Orthorhombic Ca3Cu2O5 from first principles

The starting structure is a calculated one, made by putting other elements into a structure from the Materials Project or the Crystallography Open Database and relaxing it with the learned potential PET-OMat.

How was it computed?
r2SCAN: meta-GGA DFT (our DFT code), gave the structure
PBEsol: plane-wave DFT (our DFT code), relaxed for itself
SevenNet-0: machine-learned potential, relaxed for itself

Computing times, on virtual CPUs of a shared AMD EPYC server
Method | k-points | One run
r2SCAN (our DFT code) | 10×10×10 | 2 min on 1 CPU
r2SCAN (VASP) | 10×10×10 | not given
PBEsol (our DFT code) | 10×10×10 | 72 s on 1 CPU
r2SCAN+D4 (our DFT code) | 10×10×10 | 64 s on 1 CPU
HSE06 (our DFT code) | 6×6×6 | 95 s on 4 CPUs
SevenNet-0 | n/a | under 1 s on 1 CPU
PBEsol+DMFT (w2dynamics) | 12×12×12 | not given
One run is the wall time to compute the 10-atom cell from scratch, at fixed geometry with those k-points, plus any analysis of its bands, orbitals and charges, which differs between methods. DMFT's k-points and times are for primitive cells, which can have fewer atoms, and one run covers its bands and all the iterations of its loop.

The density of states is a broadened average over interpolated bands, and can be 20% or more from the value at the Fermi level itself.

What does the calculation predict?
Property | Method and value
Formation energy (eV/atom) | r2SCAN gives −2.234, PBEsol gives −2.087, SevenNet-0 gives −2.047
Volume per atom (Å³) | r2SCAN gives 12.09, PBEsol gives 11.92, SevenNet-0 gives 12.46
Bulk modulus (GPa) | PBEsol gives 127, SevenNet-0 gives 108
Density of states at E_F (states/eV per atom) | r2SCAN gives 0.22, PBEsol gives 0.23
Shear modulus (GPa) | PBEsol gives 69, SevenNet-0 gives 57
Debye temperature from elasticity (K) | PBEsol gives 564, SevenNet-0 gives 518

It has no band gap in r2SCAN, and the states at the Fermi level are mainly Cu d and O p. Dynamical mean-field theory (PBEsol+DMFT in w2dynamics; U = 9.4 eV and J = 0.98 eV on Cu d; a static U of 8 eV on O p) describes the paramagnet at 600 K. Such results depend on U and J, and some true Mott insulators stay metals. The paramagnet is a metal whose quasiparticles are damped, so its mass enhancement is rough. It has a mass enhancement of 4.8 and no large unscreened d moment.

What is known of its stability?
At 0 K, PBEsol finds no imaginary vibration at the zone centre.

Where are the atoms?
The crystal is orthorhombic (Immm). Its primitive cell in POSCAR format:
Ca3Cu2O5
1.0
-3.2147 0 0
0 3.8003 0
1.6074 -1.9002 -9.8942
O Ca Cu
5 3 2
Direct
0.5 0.5 0
0.6953 0.6953 0.3906
0.3047 0.3047 0.6094
0.4037 0.9037 0.8074
0.5963 0.0963 0.1926
0 0 0
0.8121 0.8121 0.6242
0.1879 0.1879 0.3758
0.5974 0.5974 0.1949
0.4026 0.4026 0.8051